Relaxed structures: Hf2AlN

Films of Hf2AlN with (11-20) faces were cut to different thicknesses. Each has the bulk's composition, and bare surfaces. Indices refer to the conventional cell of the ordered crystal (R-3m). The in-plane lattice was held at the bulk's, and all atoms relaxed.

Hf2AlN (R-3m), relaxed in r2SCAN:
{"group": "R-3m", "cell": {"a": 3.177, "c": 21.546}, "sites": [["Al", "3a", 0, 0, 0], ["Hf", "6c", 0, 0, 0.226], ["N", "3b", 0, 0, 0.5]]}

The (11-20) surface of Hf2AlN (R-3m), 4.7 Å film, relaxed in r2SCAN:
12
Lattice="7.4125 -0.0051 0 -1.3578 5.3321 0 0 0 16.1593" pbc="T T F"
Hf 2.172 1.404 6.528
Hf 3.883 3.923 6.528
N 3.706 -0.003 6.563
Al -0.679 2.666 6.653
Al 0 0 8.08
Hf 4.74 1.173 8.08
N 3.027 2.664 8.08
Hf 1.315 4.154 8.08
Al -0.679 2.666 9.507
N 3.706 -0.003 9.597
Hf 2.172 1.404 9.631
Hf 3.883 3.923 9.631

The (11-20) surface of Hf2AlN (R-3m), 4.7 Å film, relaxed in PBEsol:
12
Lattice="7.3905 -0.0007 0 -1.3506 5.3038 0 0 0 16.1593" pbc="T T F"
Hf 2.164 1.398 6.549
Hf 3.876 3.905 6.549
N 3.695 0 6.558
Al -0.675 2.652 6.652
Al 0 0 8.08
Hf 4.716 1.176 8.08
N 3.02 2.652 8.08
Hf 1.323 4.127 8.08
Al -0.675 2.652 9.507
N 3.695 0 9.601
Hf 2.164 1.398 9.61
Hf 3.876 3.905 9.61

The (11-20) surface of Hf2AlN (R-3m), 6.3 Å film, relaxed in r2SCAN:
16
Lattice="7.4125 -0.0051 0 -1.3578 5.3321 0 0 0 17.7389" pbc="T T F"
Hf 2.168 1.41 6.476
Hf 3.886 3.917 6.476
N 3.706 -0.003 6.583
Al -0.679 2.666 6.809
Al 0 0 7.95
N 3.027 2.664 8.012
Hf 4.709 1.177 8.085
Hf 1.346 4.15 8.085
N 3.706 -0.003 9.727
Hf 2.025 1.484 9.654
Hf 4.03 3.843 9.654
Al -0.679 2.666 9.788
Al 0 0 10.93
N 3.027 2.664 11.156
Hf 4.565 1.251 11.263
Hf 1.49 4.076 11.263

The (11-20) surface of Hf2AlN (R-3m), 6.3 Å film, relaxed in PBEsol:
16
Lattice="7.3905 -0.0007 0 -1.3506 5.3038 0 0 0 17.7389" pbc="T T F"
Hf 2.157 1.401 6.506
Hf 3.883 3.903 6.506
N 3.695 0 6.582
Al -0.675 2.652 6.791
Al 0 0 7.964
N 3.02 2.652 8.024
Hf 4.687 1.177 8.088
Hf 1.353 4.126 8.088
N 3.695 0 9.715
Hf 2.028 1.474 9.65
Hf 4.012 3.829 9.65
Al -0.675 2.652 9.775
Al 0 0 10.947
Hf 4.558 1.251 11.233
N 3.02 2.652 11.157
Hf 1.482 4.053 11.233

The (11-20) surface of Hf2AlN (R-3m), 7.9 Å film, relaxed in r2SCAN:
20
Lattice="7.4125 -0.0051 0 -1.3578 5.3321 0 0 0 19.3185" pbc="T T F"
Hf 2.146 1.4 6.502
Hf 3.909 3.927 6.502
N 3.706 -0.003 6.569
Al -0.679 2.666 6.658
Al 0 0 7.97
Hf 4.727 1.197 8.04
N 3.027 2.664 8.033
Hf 1.328 4.13 8.04
N 3.706 -0.003 9.659
Hf 2.056 1.469 9.659
Al -0.679 2.666 9.659
Hf 3.999 3.858 9.659
Al 0 0 11.348
Hf 4.727 1.197 11.278
N 3.027 2.664 11.286
Hf 1.328 4.13 11.278
N 3.706 -0.003 12.75
Al -0.679 2.666 12.661
Hf 2.146 1.4 12.816
Hf 3.909 3.927 12.816

The (11-20) surface of Hf2AlN (R-3m), 7.9 Å film, relaxed in PBEsol:
20
Lattice="7.3905 -0.0007 0 -1.3506 5.3038 0 0 0 19.3185" pbc="T T F"
Hf 2.132 1.388 6.537
Hf 3.908 3.915 6.537
N 3.695 0 6.574
Al -0.675 2.652 6.654
Al 0 0 8.002
Hf 4.704 1.198 8.048
N 3.02 2.652 8.04
Hf 1.336 4.105 8.048
N 3.695 0 9.659
Hf 2.06 1.465 9.659
Al -0.675 2.652 9.659
Hf 3.98 3.838 9.659
Al 0 0 11.317
Hf 4.704 1.198 11.27
N 3.02 2.652 11.278
Hf 1.336 4.105 11.27
N 3.695 0 12.744
Al -0.675 2.652 12.665
Hf 2.132 1.388 12.781
Hf 3.908 3.915 12.781

The (11-20) surface of Hf2AlN (R-3m), 9.5 Å film, relaxed in r2SCAN:
24
Lattice="7.4125 -0.0051 0 -1.3578 5.3321 0 0 0 20.8982" pbc="T T F"
Hf 2.156 1.406 6.494
Hf 3.899 3.921 6.494
N 3.706 -0.003 6.569
Al -0.679 2.666 6.685
Al 0 0 7.904
Hf 4.731 1.189 8.049
N 3.027 2.664 8.023
Hf 1.324 4.138 8.049
Hf 2.036 1.476 9.633
Hf 4.019 3.851 9.633
N 3.706 -0.003 9.668
Al -0.679 2.666 9.694
Al 0 0 11.204
N 3.027 2.664 11.23
Hf 4.698 1.185 11.265
Hf 1.357 4.142 11.265
Hf 2.003 1.472 12.85
Hf 4.052 3.855 12.85
N 3.706 -0.003 12.875
Al -0.679 2.666 12.994
Al 0 0 14.213
N 3.027 2.664 14.33
Hf 4.578 1.255 14.405
Hf 1.477 4.072 14.405

The (11-20) surface of Hf2AlN (R-3m), 9.5 Å film, relaxed in PBEsol:
24
Lattice="7.3905 -0.0007 0 -1.3506 5.3038 0 0 0 20.8982" pbc="T T F"
Hf 2.145 1.397 6.53
Hf 3.895 3.906 6.53
N 3.695 0 6.58
Al -0.675 2.652 6.686
Al 0 0 7.937
N 3.02 2.652 8.037
Hf 4.71 1.19 8.061
Hf 1.33 4.113 8.061
Hf 2.04 1.472 9.635
Hf 4 3.831 9.635
N 3.695 0 9.67
Al -0.675 2.652 9.707
Al 0 0 11.192
N 3.02 2.652 11.229
Hf 4.676 1.18 11.263
Hf 1.364 4.124 11.263
Hf 2.005 1.461 12.837
Hf 4.035 3.842 12.837
N 3.695 0 12.861
Al -0.675 2.652 12.961
Al 0 0 14.213
N 3.02 2.652 14.318
Hf 4.57 1.254 14.368
Hf 1.47 4.049 14.368
